Computed properties of Ag3PtCu2Al2 (Fmmm)

Ag3PtCu2Al2 was derived from Pt2CuAl (P4/mmm) by replacing 75% of the Pt by Ag in an ordered pattern.

Structure relaxed by r2SCAN in a DFT program. Relaxed separately: the hybrid HSE06, PBEsol and the machine-learned potential PET-MAD-S 1.6.

Computing times, on virtual CPUs of a shared AMD EPYC server
Method | k-points | One run
r2SCAN | 9×9×9 | 1.7 min on 1 CPU
PBEsol | 9×9×9 | 68 s on 1 CPU
r2SCAN+SOC | 9×9×9 | 2 min on 2 CPUs
HSE06 | 7×7×7 | 45 s on 8 CPUs
PET-MAD-S 1.6 | n/a | under 1 s on 1 CPU
One run is the wall time to compute the 8-atom cell from scratch, at fixed geometry with those k-points, plus any analysis of its bands, orbitals and charges, which differs between methods.

A machine-learned potential finds that this structure, once disturbed, distorts and gains at least 11 meV per atom. HSE06 tends to make a metal's bands too wide and its moments too large, so a GGA is often nearer to measurement. The density of states is a broadened average over interpolated bands, and can be 20% or more from the value at the Fermi level itself.

Property | r2SCAN | HSE06 | PBEsol | PET-MAD-S 1.6
Formation energy (eV/atom) | −0.180 | −0.224 | −0.213 | −0.180
Volume per atom (Å³) | 14.73 | 14.97 | 14.49 | 14.74
Bulk modulus (GPa) | n/a | 130 | 149 | 125
Density of states within 0.4 eV of E_F (states/eV per atom) | 0.31 | 0.27 | 0.33 | n/a
Shear modulus (GPa) | n/a | n/a | 37 | 40
Debye temperature from elasticity (K) | n/a | n/a | 266 | 275

It has no band gap in r2SCAN. It has none in HSE06 either.

At 0 K, r2SCAN finds it unstable, with imaginary vibration at the zone centre (down to 58i cm⁻¹).

data_Ag3PtCu2Al2
_symmetry_space_group_name_H-M 'Fmmm'
_symmetry_Int_Tables_number 69
_cell_length_a 7.328
_cell_length_b 7.859
_cell_length_c 8.184
_cell_angle_alpha 90
_cell_angle_beta 90
_cell_angle_gamma 90
loop_
_atom_site_label
_atom_site_fract_x
_atom_site_fract_y
_atom_site_fract_z
Al1 0.25 0.25 0
Cu1 0.25 0 0.25
Ag1 0 0.25 0.25
Ag2 0 0 0.5
Pt1 0 0 0